Computed properties of SrZnAgSn2 (I-4m2)

This crystal was derived from SrMgAgSn2 (I-4m2) by replacing Mg by Zn.

The geometry is from r2SCAN (our DFT code, 500 eV cutoff) under symmetry constraints. Values from PBEsol (our DFT code) follow a separate relaxation.

Computing times, on virtual CPUs of a shared AMD EPYC server
Method | k-points | One run
r2SCAN (our DFT code) | 9×9×9 | 59 s on 1 CPU
PBEsol (our DFT code) | 9×9×9 | 44 s on 1 CPU
MS0 (VASP) | 9×9×9 | not given
r2SCAN+D3(BJ) (our DFT code) | 9×9×9 | 50 s on 1 CPU
HSE06 (our DFT code) | 7×7×7 | 50 s on 6 CPUs
One run is the wall time to compute the 5-atom cell from scratch, at fixed geometry with those k-points, plus any analysis of its bands, orbitals and charges, which differs between methods.

A machine-learned potential finds that this structure, once disturbed, distorts and gains at least 12 meV per atom. The plasma energy is the unscreened one, from the bands' slopes on the Fermi surface, which was sampled on a fine grid of its own, and not on the k-mesh. It is not the plasmon's energy, which is shifted by transitions between bands. Among metals that have been measured, Drude fits to optical data mostly come within 10% of such values for simple and noble metals. They are up to about 40% lower for transition metals and their compounds, and lower still for strongly correlated ones. The mean over directions is a root mean square. The product ρλ of resistivity and mean free path follows from the Fermi surface alone, which was sampled on a fine grid of its own, and not on the k-mesh. It assumes one mean free path λ for all electrons, and gives neither ρ nor λ by itself. The smaller it is, the less resistivity a thin film's or wire's surfaces add. As a guide to real films it is rough: among metals that have been measured, fits to resistivity against thickness match it for some, and are larger for most, at times tenfold. The mean over directions is a harmonic one.

The crystal is tetragonal (I-4m2). Its primitive cell in fractional coordinates:
a, b, c = 4.618, 4.618, 6.732 Å; α, β, γ = 110.06°, 69.94°, 90°
Zn 0.25 0.25 0.5
Sr 0 0 0
Ag 0.75 0.75 0.5
Sn 0.3793 0.6207 0.2415
Sn 0.6207 0.3793 0.7585

Property | r2SCAN | PBEsol
Formation energy (eV/atom) | −0.387 | −0.383
Volume per atom (Å³) | 25.12 | 24.36
Drude plasma energy (mean over directions), in eV | 4.52 | 4.54
Resistivity times mean free path, ρλ (mean over directions), in 10⁻¹⁶ Ω m² | 22.9 | 21.7

It has no band gap in r2SCAN, and the states at the Fermi level are mainly Sn p. It has none in HSE06 either.

At 0 K, PBEsol finds it unstable, with imaginary vibration at the zone centre (down to 30i cm⁻¹).